Relaxed structures: Ti9In3O2

In Ti9In3O2, one Ti atom in 18 (13-fold site) was replaced by Zr or Nb. All runs used one cell of 28 atoms, in which the atoms and the lattice relaxed.

Ti9In3O2 (P-3m1), relaxed in r2SCAN:
{"group": "P-3m1", "cell": {"a": 5.884, "c": 7.258}, "sites": [["In", "1a", 0, 0, 0], ["In", "2d", "1/3", "2/3", 0.3341], ["O", "2d", "1/3", "2/3", 0.8305], ["Ti", "3e", 0, 0.5, 0], ["Ti", "6i", 0.1606, 0.3211, 0.6584]]}

Ti9In3O2 (P-3m1), relaxed in PBEsol:
{"group": "P-3m1", "cell": {"a": 5.841, "c": 7.177}, "sites": [["In", "1a", 0, 0, 0], ["In", "2d", "1/3", "2/3", 0.666], ["O", "2d", "1/3", "2/3", 0.1692], ["Ti", "3e", 0, 0.5, 0], ["Ti", "6i", 0.1612, 0.3223, 0.3403]]}

Ti9In3O2 (P-3m1), relaxed in r2SCAN+SOC:
{"group": "P-3m1", "cell": {"a": 5.882, "c": 7.257}, "sites": [["In", "1a", 0, 0, 0], ["In", "2d", "1/3", "2/3", 0.6659], ["O", "2d", "1/3", "2/3", 0.1698], ["Ti", "3e", 0, 0.5, 0], ["Ti", "6i", 0.1604, 0.3208, 0.3417]]}

Ti9In3O2 (P-3m1), relaxed in HSE06:
{"group": "P-3m1", "cell": {"a": 5.85, "c": 7.273}, "sites": [["In", "1a", 0, 0, 0], ["In", "2d", "1/3", "2/3", 0.3334], ["O", "2d", "1/3", "2/3", 0.83], ["Ti", "3e", 0, 0.5, 0], ["Ti", "6i", 0.16, 0.3199, 0.6558]]}

Zr substituting for Ti (13-fold site) in Ti9In3O2 (P-3m1), 1 in 18, relaxed in r2SCAN:
28
Lattice="5.85 0.133 0.2082 -2.8098 5.1327 -0.2082 0.511 -0.295 14.5302" pbc="T T T"
O 0.159 3.419 1.061
Ti 0.043 1.717 2.401
Zr -1.438 4.341 2.391
Ti 1.575 4.37 2.401
In 2.993 1.782 2.51
In 0.209 3.39 4.801
Ti 4.673 0.812 4.857
Ti 1.579 0.861 4.954
Ti 3.084 3.467 4.954
O 3.239 1.64 6.122
Ti 1.766 2.491 7.278
Ti 3.163 -0.072 7.393
Ti 4.684 2.562 7.393
In 6.09 -0.006 7.5
O 0.308 3.332 8.439
Ti 0.393 1.518 9.644
Ti 1.922 4.166 9.644
Ti -1.154 4.177 9.684
In 3.304 1.603 9.771
In 0.547 3.194 12.01
Ti 1.926 0.628 12.146
Ti 5.023 0.61 12.091
Ti 3.459 3.283 12.146
O 3.574 1.447 13.314
In -2.286 4.83 14.294
Ti -0.869 2.255 14.401
Ti 0.653 4.891 14.401
Ti 2.116 2.289 14.483

Zr substituting for Ti (13-fold site) in Ti9In3O2 (P-3m1), 1 in 18, relaxed in PBEsol:
28
Lattice="5.8029 0.1253 0.189 -2.7929 5.0881 -0.189 0.4635 -0.2676 14.4003" pbc="T T T"
O 0.126 3.403 1.06
Ti 0.035 1.717 2.376
Zr -1.447 4.311 2.379
Ti 1.541 4.325 2.376
In 2.958 1.768 2.479
Ti 4.633 0.801 4.806
In 0.2 3.36 4.766
Ti 1.577 0.851 4.906
Ti 3.062 3.422 4.906
O 3.203 1.627 6.065
Ti 1.737 2.473 7.221
Ti 3.129 -0.067 7.315
Ti 4.633 2.537 7.315
In 6.028 -0.005 7.415
O 0.275 3.317 8.368
Ti 0.346 1.531 9.561
Ti 1.857 4.148 9.561
Ti -1.184 4.159 9.599
In 3.242 1.604 9.678
In 0.501 3.187 11.912
Ti 1.88 0.64 12.034
Ti 4.938 0.624 11.982
Ti 3.396 3.265 12.034
O 3.488 1.462 13.196
In -2.324 4.817 14.184
Ti -0.91 2.259 14.275
Ti 0.598 4.872 14.275
Ti 2.039 2.298 14.362

Zr substituting for Ti (13-fold site) in Ti9In3O2 (P-3m1), 1 in 18, relaxed in r2SCAN+SOC:
28
Lattice="5.8506 0.1294 0.2054 -2.8132 5.1314 -0.2054 0.5043 -0.2911 14.533" pbc="T T T"
O 0.154 3.418 1.061
Ti 0.038 1.718 2.403
Zr -1.443 4.34 2.392
Ti 1.568 4.368 2.403
In 2.988 1.782 2.51
In 0.202 3.391 4.802
Ti 4.668 0.812 4.854
Ti 1.575 0.865 4.953
Ti 3.076 3.465 4.953
O 3.237 1.638 6.121
Ti 1.767 2.487 7.283
Ti 3.167 -0.074 7.391
Ti 4.685 2.555 7.391
In 6.093 -0.011 7.499
O 0.307 3.33 8.44
Ti 0.389 1.517 9.648
Ti 1.918 4.165 9.648
Ti -1.156 4.175 9.686
In 3.302 1.601 9.773
In 0.539 3.196 12.013
Ti 1.918 0.63 12.147
Ti 5.014 0.612 12.093
Ti 3.451 3.285 12.147
O 3.562 1.451 13.317
In -2.298 4.834 14.301
Ti -0.879 2.258 14.404
Ti 0.642 4.893 14.404
Ti 2.106 2.291 14.487

Zr substituting for Ti (13-fold site) in Ti9In3O2 (P-3m1), 1 in 18, relaxed in HSE06:
28
Lattice="5.8164 0.1708 0.264 -2.7603 5.1225 -0.264 0.648 -0.3741 14.4903" pbc="T T T"
O 0.203 3.411 1.039
Ti 0.066 1.697 2.37
Zr -1.378 4.324 2.351
Ti 1.619 4.387 2.37
In 2.999 1.797 2.526
In 0.274 3.371 4.76
Ti 4.707 0.811 4.881
Ti 1.62 0.851 4.959
Ti 3.129 3.465 4.959
O 3.294 1.627 6.117
Ti 1.85 2.46 7.258
Ti 3.217 -0.09 7.405
Ti 4.742 2.552 7.405
In 6.13 -0.01 7.536
O 0.415 3.289 8.394
Ti 0.501 1.465 9.6
Ti -1.028 4.122 9.621
Ti 2.038 4.127 9.6
In 3.393 1.57 9.772
In 0.681 3.136 11.954
Ti 2.034 0.575 12.13
Ti 5.127 0.569 12.1
Ti 3.575 3.245 12.13
O 3.7 1.392 13.289
In -2.101 4.742 14.202
Ti -0.724 2.181 14.348
Ti 0.805 4.83 14.348
Ti 2.263 2.222 14.424

Nb substituting for Ti (13-fold site) in Ti9In3O2 (P-3m1), 1 in 18, relaxed in r2SCAN:
28
Lattice="5.8075 0.1752 0.2593 -2.752 5.117 -0.2593 0.6385 -0.3687 14.489" pbc="T T T"
Ti 2.826 0.117 0.168
Ti 4.367 2.786 0.168
O 0.144 3.445 1.082
Ti 0.124 1.687 2.366
Nb -1.402 4.338 2.385
Ti 1.656 4.342 2.366
In 3.032 1.778 2.521
In 0.349 3.327 4.745
Ti 1.7 0.76 4.879
Ti 4.752 0.785 4.898
Ti 3.247 3.44 4.879
O 3.297 1.625 6.102
In -2.426 4.929 6.988
Ti -1.052 2.37 7.124
Ti 0.476 5.018 7.124
Ti 1.851 2.46 7.251
O 0.398 3.298 8.399
Ti 0.478 1.478 9.599
Ti -1.049 4.134 9.628
Ti 2.014 4.139 9.599
In 3.371 1.582 9.762
In 0.653 3.151 11.974
Ti 2.016 0.592 12.133
Ti 5.095 0.587 12.099
Ti 3.551 3.25 12.133
O 3.664 1.413 13.317
Ti 2.182 2.269 14.424
In 6.404 -0.169 14.733

Nb substituting for Ti (13-fold site) in Ti9In3O2 (P-3m1), 1 in 18, relaxed in PBEsol:
28
Lattice="5.7622 0.1645 0.2399 -2.7387 5.0725 -0.2399 0.5906 -0.341 14.3617" pbc="T T T"
Ti 2.826 0.103 0.141
Ti 4.347 2.738 0.141
O 0.106 3.43 1.09
Ti 0.106 1.687 2.342
Ti 1.616 4.301 2.342
Nb -1.42 4.311 2.377
In 2.992 1.764 2.487
In 0.333 3.299 4.713
Ti 1.691 0.759 4.839
Ti 4.71 0.772 4.842
Ti 3.212 3.393 4.839
O 3.264 1.607 6.046
In -2.433 4.896 6.945
Ti -1.064 2.359 7.07
Ti 0.448 4.979 7.07
Ti 1.816 2.443 7.189
O 0.361 3.283 8.329
Ti 0.435 1.494 9.518
Ti 1.947 4.114 9.518
Ti -1.083 4.117 9.551
In 3.311 1.58 9.667
In 0.604 3.143 11.877
Ti 1.972 0.607 12.022
Ti 5.012 0.598 11.985
Ti 3.484 3.225 12.022
O 3.58 1.424 13.202
Ti 2.11 2.273 14.315
In 6.316 -0.155 14.587

Nb substituting for Ti (13-fold site) in Ti9In3O2 (P-3m1), 1 in 18, relaxed in r2SCAN+SOC:
28
Lattice="5.8074 0.1757 0.26 -2.7515 5.1172 -0.26 0.6403 -0.3697 14.4886" pbc="T T T"
Ti 2.827 0.118 0.168
Ti 4.367 2.786 0.168
O 0.143 3.446 1.081
Ti 0.123 1.688 2.365
Nb -1.402 4.338 2.385
Ti 1.656 4.342 2.365
In 3.032 1.778 2.522
In 0.348 3.327 4.745
Ti 1.699 0.761 4.879
Ti 4.752 0.785 4.899
Ti 3.247 3.441 4.879
O 3.297 1.625 6.102
In -2.426 4.929 6.987
Ti -1.052 2.371 7.124
Ti 0.477 5.019 7.124
Ti 1.851 2.46 7.25
O 0.399 3.298 8.398
Ti 0.479 1.478 9.598
Ti -1.047 4.133 9.629
Ti 2.015 4.139 9.598
In 3.372 1.582 9.761
In 0.657 3.149 11.974
Ti 2.02 0.59 12.133
Ti 5.098 0.585 12.098
Ti 3.555 3.248 12.133
O 3.666 1.412 13.317
Ti 2.185 2.267 14.426
In 6.407 -0.17 14.733

Nb substituting for Ti (13-fold site) in Ti9In3O2 (P-3m1), 1 in 18, relaxed in HSE06:
28
Lattice="5.7827 0.2036 0.2924 -2.715 5.1097 -0.2924 0.7196 -0.4155 14.4512" pbc="T T T"
Ti 2.809 0.136 0.195
Ti 4.355 2.813 0.195
O 0.185 3.435 1.052
Nb -1.351 4.322 2.347
Ti 0.139 1.676 2.359
Ti 1.686 4.355 2.359
In 3.037 1.789 2.535
In 0.38 3.323 4.716
Ti 1.7 0.755 4.873
Ti 4.745 0.803 4.918
Ti 3.264 3.464 4.873
O 3.303 1.635 6.094
Ti 1.888 2.452 7.23
Ti 3.248 -0.099 7.38
Ti 4.778 2.55 7.38
In 6.14 -0.003 7.521
O 0.46 3.277 8.363
Ti 0.538 1.444 9.56
Ti -0.968 4.101 9.578
Ti 2.086 4.125 9.56
In 3.417 1.569 9.753
In 0.756 3.106 11.928
Ti 2.095 0.549 12.117
Ti 5.17 0.557 12.087
Ti 3.639 3.225 12.117
O 3.756 1.374 13.286
Ti 2.298 2.216 14.388
In 6.464 -0.19 14.726
